Crystal record: WGeC2 (R3m)

This crystal was derived from WSiC2 (R3m; itself made from SiC by substitution) by replacing Si by Ge.

Structure relaxed by r2SCAN in our DFT code. Relaxed separately: PBEsol (our DFT code).

Computing times, on virtual CPUs of a shared Intel Xeon (Granite Rapids) server
Method | k-points | One run
r2SCAN (our DFT code) | 13×13×13 | 2.4 min on 1 CPU
r2SCAN (VASP) | 13×13×13 | not given
PBEsol (our DFT code) | 13×13×13 | 60 s on 1 CPU
LAK (VASP) | 13×13×13 | not given
One run is the wall time to compute the 4-atom cell from scratch, at fixed geometry with those k-points, plus any analysis of its bands, orbitals and charges, which differs between methods.

The formation energy's elemental references include diamond-cubic C. The plasma energy is the unscreened one, from the bands' slopes on the Fermi surface, which was sampled on a fine grid of its own, and not on the k-mesh. It is not the plasmon's energy, which is shifted by transitions between bands. Among metals that have been measured, Drude fits to optical data mostly come within 10% of such values for simple and noble metals. They are up to about 40% lower for transition metals and their compounds, and lower still for strongly correlated ones. The mean over directions is a root mean square. Spin-orbit coupling can matter with W: in tests on metals with 5d elements, it lowered the plasma energy by 5% typically and 17% at most. The product ρλ of resistivity and mean free path follows from the Fermi surface alone, which was sampled on a fine grid of its own, and not on the k-mesh. It assumes one mean free path λ for all electrons, and gives neither ρ nor λ by itself. The smaller it is, the less resistivity a thin film's or wire's surfaces add. As a guide to real films it is rough: among metals that have been measured, fits to resistivity against thickness match it for some, and are larger for most, at times tenfold. The mean over directions is a harmonic one, and can be far from the value in any one direction: here the values in the basal plane and along c differ by a factor of up to 1.6. Spin-orbit coupling can matter with W: in tests on W and Pt, it raised ρλ by 10 to 25%.

Property | r2SCAN | PBEsol
Formation energy (eV/atom) | 0.567 | 0.612
Volume per atom (Å³) | 12.51 | 12.39
Drude plasma energy (mean over directions), in eV | 3.83 | 3.86
Resistivity times mean free path, ρλ (mean over directions), in 10⁻¹⁶ Ω m² | 15.8 | 15.4

It has no band gap in r2SCAN, and the states at the Fermi level are mainly W d.

At 0 K, PBEsol finds an imaginary vibration in a supercell of 108 atoms, which may only come from too few k-points. In r2SCAN it is unstable against its elements.

data_WGeC2
_symmetry_space_group_name_H-M 'R3m'
_symmetry_Int_Tables_number 160
_cell_length_a 3.18
_cell_length_b 3.18
_cell_length_c 17.14
_cell_angle_alpha 90
_cell_angle_beta 90
_cell_angle_gamma 120
loop_
_atom_site_label
_atom_site_fract_x
_atom_site_fract_y
_atom_site_fract_z
C1 0 0 0.0022
C2 0 0 0.4948
Ge1 0 0 0.3737
W1 0 0 0.8793